Crystal record: Si6GeCSn4 (C2)

Si6GeCSn4 was derived from Si3GeSn2 (Imm2; itself made from Si by substitution) by replacing 50% of the Ge by C in an ordered pattern.

How was it computed?
We optimised the atoms and lattice with plane-wave PBEsol in GPAW, keeping the symmetry. For comparison we relaxed it with the machine-learned potential PET-OMAD-S.

Computing times, on virtual CPUs of a shared server
Method | k-points | One run
PBEsol (GPAW) | 6×6×6 | 4.5 min on 8 CPUs
r2SCAN (VASP) | 6×6×6 | not given
PET-OMAD-S | n/a | under 1 s on 1 CPU
One run is the wall time to compute the 12-atom cell from scratch, at fixed geometry with those k-points, plus any analysis of its bands, orbitals and charges, which differs between methods.

The density of states is a broadened average over interpolated bands, and can be 20% or more from the value at the Fermi level itself. The formation energy's elemental references include diamond-cubic C.

What does the calculation predict?
Property | PBEsol | PET-OMAD-S
Formation energy (eV/atom) | 0.268 | 0.250
Volume per atom (Å³) | 22.42 | 22.40
Bulk modulus (GPa) | n/a | 74
Density of states within 0.4 eV of E_F (states/eV per atom) | 0.11 | n/a

It has no band gap in PBEsol.

What is known of its stability?
At 0 K, PET-OMAD-S finds no imaginary vibration in a supercell of 48 atoms. In PBEsol it is unstable against its elements.

Where are the atoms?
The crystal is monoclinic, C2 (No. 5), with a = 5.649 Å, b = 16.844 Å, c = 5.654 Å, β = 90.3°. Its sites are Si 4c (0.290, 0.4251, 0.291), 2b (0, 0.6686, 1/2), 2a (0, 0.1570, 0), 2b (0, 0.3477, 1/2), 2a (0, 0.8534, 0); C 2b (0, 0.9877, 1/2); Ge 2a (0, 0.4853, 0); Sn 4c (0.230, 0.0692, 0.282), 4c (0.255, 0.7558, 0.228).